Crystal record: K2RuCl4Br2 (I4/mmm)

The starting structure is a calculated one from the Alexandria database (agm004565063).

Our DFT code relaxed the cell in r2SCAN, with our DFT code's soft PAW datasets, plane waves to 500 eV, Gaussian smearing of 0.1 eV. That geometry also served for TM (VASP). A copy was also relaxed with PBEsol (our DFT code) and the machine-learned potential PET-OMat-S.

Computing times, on virtual CPUs of a shared AMD EPYC server
Method | k-points | One run
r2SCAN (our DFT code) | 6×6×6 | 1.7 min on 1 CPU
r2SCAN (VASP) | 6×6×6 | not given
PBEsol (our DFT code) | 6×6×6 | 50 s on 1 CPU
TM (VASP) | 6×6×6 | not given
r2SCAN+D3(BJ)-ATM (our DFT code) | 6×6×6 | 69 s on 1 CPU
HSE06 (VASP) | 4×4×4 | not given
PET-OMat-S | n/a | under 1 s on 1 CPU
PBEsol+DMFT (w2dynamics) | 6×6×6 | not given
One run is the wall time to compute the 9-atom cell from scratch, at fixed geometry with those k-points, plus any analysis of its bands, orbitals and charges, which differs between methods. DMFT's k-points and times are for primitive cells, which can have fewer atoms, and one run covers its bands and all the iterations of its loop.

The formation energy's elemental references include the Br2 molecule. TM is Tao and Mo's meta-GGA, which comes from an expansion of the density matrix. The density of states is a broadened average over interpolated bands, and can be 20% or more from the value at the Fermi level itself. Bulk K2RuCl4Br2 was computed with parallel spins. At its relaxed geometry under PBEsol, the lower of two antiparallel starts ends within 15 meV per magnetic atom, so the true order is left open.

The crystal is tetragonal (I4/mmm). Its primitive cell in fractional coordinates:
a, b, c = 7.079, 7.079, 7.079 Å; α, β, γ = 120.74°, 120.74°, 88.73°
Cl 0.2355 0.2355 0.471
Cl 0.7645 0.7645 0.529
Cl 0.2355 0.7645 0
Cl 0.7645 0.2355 0
K 0.75 0.25 0.5
K 0.25 0.75 0.5
Br 0.2465 0.2465 0
Br 0.7535 0.7535 0
Ru 0 0 0

Property | r2SCAN | PBEsol | PET-OMat-S | TM
Formation energy (eV/atom) | −1.398 | −1.208 | −1.290 | n/a
Spin moment per atom (μB) | 0.22 | 0.22 | n/a | 0.22
Volume per atom (Å³) | 27.56 | 26.44 | 29.13 | n/a
Density of states at E_F (states/eV per atom) | 0.45 | 0.58 | n/a | 0.53
Highest phonon at Γ (cm⁻¹) | n/a | 331 | 309 | n/a

It has no band gap in r2SCAN, and the states at the Fermi level are mainly Ru d. The hybrid HSE06 in our DFT code has no result, as its electronic state failed the program's own checks. Dynamical mean-field theory (PBEsol+DMFT in w2dynamics; U = 4.8 eV and J = 0.62 eV on Ru d; a static U of 3 eV on Br p and 4 eV on Cl p) describes the paramagnet at 600 K. Such results depend on U and J, and a gap is typically 0.6 eV off. The paramagnet is an insulator, whose states are 69% Ru d just below the gap and 79% just above. It has a gap of about 0.4 eV and unscreened d moments of up to 1.8 μB.

At 0 K, PBEsol finds it unstable, with imaginary vibration at the zone centre (down to 28i cm⁻¹).